Computed properties of Ba2Ag2ZnO2Se2 (I4/mmm)

This crystal was built from Ba2Ag2CoO2Se2 (I4/mmm) by replacing Co by Zn.

How was it computed?
HSE06: hybrid DFT (our DFT code), gave the structure
r2SCAN: meta-GGA DFT (our DFT code), relaxed for itself
LDA+U: plane-wave DFT (VASP; U = 7.5 eV on Zn d), relaxed for itself

Computing times, on virtual CPUs of a shared AMD EPYC server
Method | k-points | One run
HSE06 (our DFT code) | 6×6×6 | 52 s on 6 CPUs
r2SCAN (our DFT code) | 6×6×6 | 51 s on 1 CPU
LDA+U (VASP) | 6×6×6 | not given
r2SCAN+D3(BJ) (our DFT code) | 6×6×6 | 28 s on 1 CPU
TASK (VASP) | 6×6×6 | not given
M08-HX (VASP) | 3×3×3 | not given
One run is the wall time to compute the 9-atom cell from scratch, at fixed geometry with those k-points, plus any analysis of its bands, orbitals and charges, which differs between methods.

Where are the atoms?
The crystal is tetragonal (I4/mmm). Its primitive cell in extended XYZ format, in Å:
9
Lattice="-4.2344 0 0 0 4.2344 0 2.1172 -2.1172 -10.1022" pbc="T T T"
O 0 2.117 0
O -2.117 0 0
Zn 0 0 0
Se -2.117 2.117 -6.823
Se 0 0 -3.279
Ag -2.117 0 -5.051
Ag 0 2.117 -5.051
Ba -2.117 2.117 -1.743
Ba 0 0 -8.359

What is known of its stability?
At 0 K, PBEsol in our DFT code finds no imaginary vibration at the zone centre, though the machine-learned potential SevenNet-0+D3(BJ) finds it unstable, with imaginary vibration in a supercell of 36 atoms (down to 280i cm⁻¹).

What does the calculation predict?
Property | HSE06 | r2SCAN | LDA+U
Band gap (eV) | 1.40 | 0.87 | 0.47
Formation energy (eV/atom) | −1.508 | −1.589 | n/a
Volume per atom (Å³) | 20.13 | 20.11 | 18.39
Harmonic-mean electron mass (m_e) | n/a | 0.161 | 0.115
Harmonic-mean hole mass (m_e) | n/a | 0.44 | 0.27

In HSE06 the gap is direct. M08-HX typically makes a semiconductor's gap 2.1 eV too wide. The hybrid M08-HX in the program VASP disagrees on the band gap, giving 4.32 eV.